Computed properties of CaPbZrTiO6 (P4mm)

This crystal was built from BaPbZrTiO6 (P4mm) by replacing Ba by Ca.

VASP relaxed the cell in PBEsol, with PBE PAW potentials (O, Ca_sv, Ti_sv, Zr_sv, Pb_d), a 520 eV cutoff, Gaussian smearing of 0.02 eV. That geometry also served for the hybrid HSE06 (VASP). A copy was also relaxed with the machine-learned potential MACE-MPA-0.

Computing times, on virtual CPUs of a shared server
Method | k-points | One run
PBEsol (VASP) | 6×6×3 | 96 s on 1 CPU
r2SCAN (VASP) | 6×6×3 | 3.2 min on 1 CPU
HSE06 (VASP) | 3×3×2 | 6.2 min on 1 CPU
MACE-MPA-0 | n/a | under 1 s on 1 CPU
One run is the wall time to compute the 10-atom cell from scratch, at fixed geometry with those k-points, plus any analysis of its bands, orbitals and charges, which differs between methods.

A machine-learned potential finds that this structure, once disturbed, distorts and gains at least 28 meV per atom. The HSE06 k-mesh misses a band edge, which was reached by a step of 0.32 eV along the PBEsol bands. Spin-orbit coupling is left out of the properties listed below, though the crystal holds Pb.

data_CaPbZrTiO6
_symmetry_space_group_name_H-M 'P4mm'
_symmetry_Int_Tables_number 99
_cell_length_a 3.951
_cell_length_b 3.951
_cell_length_c 8.347
_cell_angle_alpha 90
_cell_angle_beta 90
_cell_angle_gamma 90
loop_
_atom_site_label
_atom_site_fract_x
_atom_site_fract_y
_atom_site_fract_z
O1 0 0.5 0.323
O2 0 0.5 0.783
O3 0.5 0.5 0.0231
O4 0.5 0.5 0.5462
Ti1 0.5 0.5 0.757
Zr1 0.5 0.5 0.2625
Ca1 0 0 0.4894
Pb1 0 0 0.9699

At 0 K, MACE-MPA-0 finds it unstable against strain.

Method | Band gap (eV) | Formation energy (eV/atom) | Volume per atom (Å³) | Harmonic-mean hole mass (m_e)
PBEsol | 1.97 | −2.874 | 13.03 | 0.81
HSE06 | 3.33 | n/a | n/a | n/a
MACE-MPA-0 | n/a | −2.902 | 13.79 | n/a

In PBEsol the gap is indirect; the valence edge is mainly O p and Pb s; the conduction edge is mainly Ti d.